Relaxed structures: MgO

The outermost plane of Mg on both faces of a (110) film of MgO was replaced by Ni, Cu or Cd. The film has 10 atoms in its cell. They relaxed, at the in-plane lattice that an earlier step gave it.

A (110) film of MgO, about 8 Å thick, relaxed in LDA (Quantum ESPRESSO):
10
Lattice="4.5242 0 0 0 3.1991 0 0 0 19.3966" pbc="T T F"
O 1.202 0 6.551
Mg 2.141 1.6 6.649
Mg 0.014 0 8.074
O 3.419 1.6 8.095
O 1.14 0 9.698
Mg 2.276 1.6 9.698
Mg 0.014 0 11.323
O 3.419 1.6 11.302
Mg 2.141 1.6 12.748
O 1.202 0 12.845

A (110) film of MgO, about 8 Å thick, with Ni for the outermost Mg, spin-polarized, relaxed in LDA (Quantum ESPRESSO):
10
Lattice="4.5242 0 0 0 3.1991 0 0 0 19.3061" pbc="T T F"
O 1.407 0 6.579
Ni 2.041 1.6 6.819
Mg 0.001 0 8.003
O 3.404 1.6 8.088
O 1.071 0 9.653
Mg 2.188 1.6 9.653
O 3.404 1.6 11.218
Mg 0.001 0 11.303
Ni 2.041 1.6 12.487
O 1.407 0 12.727

A (110) film of MgO, about 8 Å thick, with Cu for the outermost Mg, relaxed in LDA (Quantum ESPRESSO):
10
Lattice="4.5242 0 0 0 3.1991 0 0 0 19.3061" pbc="T T F"
O 1.334 0 6.544
Cu 2.054 1.6 6.793
Mg 0.007 0 8.007
O 3.426 1.6 8.092
O 1.101 0 9.653
Mg 2.222 1.6 9.653
O 3.426 1.6 11.214
Mg 0.007 0 11.299
Cu 2.054 1.6 12.513
O 1.334 0 12.762

A (110) film of MgO, about 8 Å thick, with Cd for the outermost Mg, relaxed in LDA (Quantum ESPRESSO):
10
Lattice="4.5242 0 0 0 3.1991 0 0 0 19.3061" pbc="T T F"
O 0.93 0 6.3
Cd 2.25 1.6 6.396
Mg 0.059 0 8.028
O 3.5 1.6 8.125
O 1.189 0 9.653
Mg 2.298 1.6 9.653
O 3.5 1.6 11.181
Mg 0.059 0 11.278
Cd 2.25 1.6 12.91
O 0.93 0 13.006
